Hg3HfSe2Br6 (P21/c)

This crystal was modelled from Hg3ZrSe2Br6 (P21/c) by replacing Zr by Hf.

How was it computed?
Structure relaxed by HSE06 in the program VASP. Relaxed separately: r2SCAN (VASP) and the machine-learned potential PET-MAD-S 1.6.

Computing times, on virtual CPUs of a shared Intel Xeon server
Method | k-points | One run
HSE06 (VASP) | 2×2×1 | 12 min on 16 CPUs
r2SCAN (VASP) | 3×3×2 | 3.8 min on 8 CPUs
MS1 (VASP) | 3×3×2 | 6.4 min on 6 CPUs
TPSS (VASP) | 3×3×2 | 7 min on 6 CPUs
CAM-B3LYP (VASP) | 2×2×1 | 7.2 min on 16 CPUs
PET-MAD-S 1.6 | n/a | under 1 s on 1 CPU
One run is the wall time to compute the 24-atom cell from scratch, at fixed geometry with those k-points, plus any analysis of its bands, orbitals and charges, which differs between methods. Semilocal runs correct the energies, forces and stresses of HSE06 (VASP) for a coarse k-mesh, and a single run's time leaves them out.

Spin-orbit coupling is left out of the properties listed below, though the crystal holds Hg. The formation energy's elemental references include the Br2 molecule. The HSE06 k-mesh is coarse, which can put its gap about 0.1 eV off.

What does the calculation predict?
Method | Band gap (eV) | Formation energy (eV/atom) | Volume per atom (Å³) | Bulk modulus (GPa)
HSE06 | 3.07 | −0.971 | 32.11 | n/a
r2SCAN | 2.47 | −1.033 | 30.94 | n/a
PET-MAD-S 1.6 | n/a | −1.033 | 30.87 | 19

In HSE06 the valence edge is mainly Br p; the conduction edge is mainly Se p and Hg s. CAM-B3LYP typically makes a semiconductor's gap 2.5 eV too wide. The hybrid CAM-B3LYP in the program VASP disagrees on the band gap, giving 5.76 eV.

What is known of its stability?
At 0 K, PET-MAD-S 1.6 finds no imaginary vibration at the zone centre.

Where are the atoms?
data_Hg3HfSe2Br6
_symmetry_space_group_name_H-M 'P21/c'
_symmetry_Int_Tables_number 14
_cell_length_a 7.184
_cell_length_b 7.825
_cell_length_c 13.708
_cell_angle_alpha 90
_cell_angle_beta 90.44
_cell_angle_gamma 90
loop_
_atom_site_label
_atom_site_fract_x
_atom_site_fract_y
_atom_site_fract_z
Se1 0.1557 0.9724 0.1672
Br1 0.7979 0.3394 0.0608
Br2 0.3457 0.4605 0.1694
Br3 0.3577 0.2838 0.4359
Hf1 0.5 0 0.5
Hg1 0 0 0
Hg2 0.0083 0.2205 0.2563